Relaxed structures: Ta2Nb2MoP5

A uniaxial stress strained Ta2Nb2MoP5 along [11-20]. Positive strain is tensile. The atoms and the rest of the lattice relaxed, so that the only stress is the imposed one.

Ta2Nb2MoP5 (P-6m2), relaxed in r2SCAN (VASP):
{"group": "P-6m2", "cell": {"a": 3.308, "c": 32.883}, "sites": [["Mo", "1e", "2/3", "1/3", 0], ["Mo", "1f", "2/3", "1/3", 0.5], ["Nb", "2i", "2/3", "1/3", 0.0982], ["Nb", "2i", "2/3", "1/3", 0.1997], ["P", "2g", 0, 0, 0.0476], ["P", "2g", 0, 0, 0.1488], ["P", "2g", 0, 0, 0.2504], ["P", "2g", 0, 0, 0.3515], ["P", "2g", 0, 0, 0.4522], ["Ta", "2i", "2/3", "1/3", 0.3009], ["Ta", "2i", "2/3", "1/3", 0.402]]}

Ta2Nb2MoP5 (P-6m2), relaxed in PBEsol (VASP):
{"group": "P-6m2", "cell": {"a": 3.271, "c": 32.879}, "sites": [["Mo", "1e", "2/3", "1/3", 0], ["Mo", "1f", "2/3", "1/3", 0.5], ["Nb", "2i", "2/3", "1/3", 0.0981], ["Nb", "2i", "2/3", "1/3", 0.1995], ["P", "2g", 0, 0, 0.0477], ["P", "2g", 0, 0, 0.1487], ["P", "2g", 0, 0, 0.25], ["P", "2g", 0, 0, 0.3514], ["P", "2g", 0, 0, 0.4522], ["Ta", "2i", "2/3", "1/3", 0.3007], ["Ta", "2i", "2/3", "1/3", 0.4019]]}

Ta2Nb2MoP5 (P-6m2), -0.75% uniaxial strain along [11-20], relaxed in r2SCAN (VASP):
{"group": "Amm2", "cell": {"a": 32.953, "b": 3.283, "c": 5.739}, "sites": [["Mo", "2a", 0, 0, 0.3331], ["Mo", "2b", 0.5, 0, 0.3331], ["Nb", "4c", 0.0982, 0, 0.3328], ["Nb", "4c", 0.1997, 0, 0.3328], ["P", "4c", 0.0476, 0, 0.0005], ["P", "4c", 0.1488, 0, 0.0004], ["P", "4c", 0.2504, 0, 0.0003], ["P", "4c", 0.3515, 0, 0.0004], ["P", "4c", 0.4522, 0, 0.0005], ["Ta", "4c", 0.3009, 0, 0.3328], ["Ta", "4c", 0.402, 0, 0.3329]]}

Ta2Nb2MoP5 (P-6m2), -0.75% uniaxial strain along [11-20], relaxed in PBEsol (VASP):
{"group": "Amm2", "cell": {"a": 32.952, "b": 3.247, "c": 5.674}, "sites": [["Mo", "2a", 0, 0, 0.3331], ["Mo", "2b", 0.5, 0, 0.333], ["Nb", "4c", 0.0981, 0, 0.3328], ["Nb", "4c", 0.1995, 0, 0.3328], ["P", "4c", 0.0477, 0, 0.0006], ["P", "4c", 0.1487, 0, 0.0005], ["P", "4c", 0.25, 0, 0.0004], ["P", "4c", 0.3514, 0, 0.0004], ["P", "4c", 0.4523, 0, 0.0005], ["Ta", "4c", 0.3007, 0, 0.3328], ["Ta", "4c", 0.4019, 0, 0.3328]]}

Ta2Nb2MoP5 (P-6m2), -1.5% uniaxial strain along [11-20], relaxed in r2SCAN (VASP):
{"group": "Amm2", "cell": {"a": 33.022, "b": 3.258, "c": 5.748}, "sites": [["Mo", "2a", 0, 0, 0.3329], ["Mo", "2b", 0.5, 0, 0.3329], ["Nb", "4c", 0.0982, 0, 0.3324], ["Nb", "4c", 0.1997, 0, 0.3323], ["P", "4c", 0.0476, 0, 0.0011], ["P", "4c", 0.1488, 0, 0.0009], ["P", "4c", 0.2504, 0, 0.0007], ["P", "4c", 0.3515, 0, 0.0008], ["P", "4c", 0.4522, 0, 0.001], ["Ta", "4c", 0.3009, 0, 0.3323], ["Ta", "4c", 0.402, 0, 0.3324]]}

Ta2Nb2MoP5 (P-6m2), -1.5% uniaxial strain along [11-20], relaxed in PBEsol (VASP):
{"group": "Amm2", "cell": {"a": 33.026, "b": 3.222, "c": 5.683}, "sites": [["Mo", "2a", 0, 0, 0.3328], ["Mo", "2b", 0.5, 0, 0.3328], ["Nb", "4c", 0.0982, 0, 0.3323], ["Nb", "4c", 0.1995, 0, 0.3322], ["P", "4c", 0.0477, 0, 0.0011], ["P", "4c", 0.1487, 0, 0.001], ["P", "4c", 0.25, 0, 0.0008], ["P", "4c", 0.3514, 0, 0.0009], ["P", "4c", 0.4523, 0, 0.0011], ["Ta", "4c", 0.3007, 0, 0.3322], ["Ta", "4c", 0.4019, 0, 0.3323]]}

Ta2Nb2MoP5 (P-6m2), -2.25% uniaxial strain along [11-20], relaxed in r2SCAN (VASP):
{"group": "Amm2", "cell": {"a": 33.089, "b": 3.233, "c": 5.757}, "sites": [["Mo", "2a", 0, 0, 0.3327], ["Mo", "2b", 0.5, 0, 0.3327], ["Nb", "4c", 0.0983, 0, 0.3319], ["Nb", "4c", 0.1997, 0, 0.3318], ["P", "4c", 0.0476, 0, 0.0017], ["P", "4c", 0.1488, 0, 0.0013], ["P", "4c", 0.2504, 0, 0.001], ["P", "4c", 0.3515, 0, 0.0012], ["P", "4c", 0.4523, 0, 0.0015], ["Ta", "4c", 0.3009, 0, 0.3318], ["Ta", "4c", 0.402, 0, 0.3319]]}

Ta2Nb2MoP5 (P-6m2), -2.25% uniaxial strain along [11-20], relaxed in PBEsol (VASP):
{"group": "Amm2", "cell": {"a": 33.1, "b": 3.197, "c": 5.692}, "sites": [["Mo", "2a", 0, 0, 0.3325], ["Mo", "2b", 0.5, 0, 0.3325], ["Nb", "4c", 0.0982, 0, 0.3317], ["Nb", "4c", 0.1995, 0, 0.3316], ["P", "4c", 0.0477, 0, 0.0017], ["P", "4c", 0.1487, 0, 0.0015], ["P", "4c", 0.25, 0, 0.0012], ["P", "4c", 0.3514, 0, 0.0014], ["P", "4c", 0.4523, 0, 0.0016], ["Ta", "4c", 0.3007, 0, 0.3316], ["Ta", "4c", 0.4019, 0, 0.3317]]}

Ta2Nb2MoP5 (P-6m2), -2.25% uniaxial strain along [11-20], other dimensions held, relaxed in r2SCAN (VASP):
{"group": "Amm2", "cell": {"a": 32.886, "b": 3.233, "c": 5.729}, "sites": [["Mo", "2a", 0, 0, 0.3326], ["Mo", "2b", 0.5, 0, 0.333], ["Nb", "4c", 0.0982, 0, 0.3319], ["Nb", "4c", 0.1996, 0, 0.3319], ["P", "4c", 0.0476, 0, 0.0013], ["P", "4c", 0.1488, 0, 0.0011], ["P", "4c", 0.2503, 0, 0.0009], ["P", "4c", 0.3515, 0, 0.0011], ["P", "4c", 0.4522, 0, 0.0015], ["Ta", "4c", 0.3009, 0, 0.332], ["Ta", "4c", 0.4019, 0, 0.3322]]}

Ta2Nb2MoP5 (P-6m2), -2.25% uniaxial strain along [11-20], other dimensions held, relaxed in PBEsol (VASP):
{"group": "Amm2", "cell": {"a": 32.879, "b": 3.197, "c": 5.666}, "sites": [["Mo", "2a", 0, 0, 0.3325], ["Mo", "2b", 0.5, 0, 0.3327], ["Nb", "4c", 0.0981, 0, 0.3319], ["Nb", "4c", 0.1994, 0, 0.3319], ["P", "4c", 0.0477, 0, 0.0014], ["P", "4c", 0.1487, 0, 0.0012], ["P", "4c", 0.2499, 0, 0.001], ["P", "4c", 0.3513, 0, 0.0012], ["P", "4c", 0.4522, 0, 0.0015], ["Ta", "4c", 0.3007, 0, 0.3319], ["Ta", "4c", 0.4018, 0, 0.332]]}
